Relaxed structures: GeSi2O6

In GeSi2O6, one Si atom in 8 was replaced by B or Al. All runs used one cell of 36 atoms, in which the atoms and the lattice relaxed.

B substituting for Si in GeSi2O6 (C2), 1 in 8, spin-polarized, relaxed in PBE (VASP):
36
Lattice="-0.0178 4.9158 5.4993 0.0664 -4.9319 5.5133 8.7566 -0.0744 0.0378" pbc="T T T"
O 4.981 -0.95 1.328
Si 6.432 -1.406 1.901
Si 2.027 1.077 1.933
O 6.232 1.994 2.375
O 1.829 -0.416 2.584
O 6.902 -0.446 3.132
O 2.459 2.118 3.11
O 2.472 -2.669 3.156
B 2.318 -1.304 3.652
Si 6.698 1.083 3.65
O 3.645 -0.836 4.133
O 8.276 -3.429 4.201
O 8.131 1.597 4.237
O 1.394 -1.248 4.815
O 5.556 1.156 4.818
O 5.757 -3.799 4.927
O 1.276 3.683 4.936
Ge 0.128 -2.325 5.448
Ge 4.304 0.113 5.478
Ge 4.49 -4.82 5.572
Ge 8.755 2.566 5.557
O 7.619 -1.365 6.134
O 7.506 3.612 6.188
O 3.238 -3.829 6.28
O 3.195 1.223 6.272
O 5.017 -0.974 6.668
O 0.694 -3.359 6.759
O 0.598 1.594 6.786
Si 6.459 -1.429 7.291
Si 2.047 1.225 7.444
O 1.896 -0.287 8.038
O 6.274 1.994 7.96
O 6.891 -0.474 8.548
Si 2.4 -1.304 9.206
Si 6.784 1.025 9.167
O 3.875 -0.858 9.731
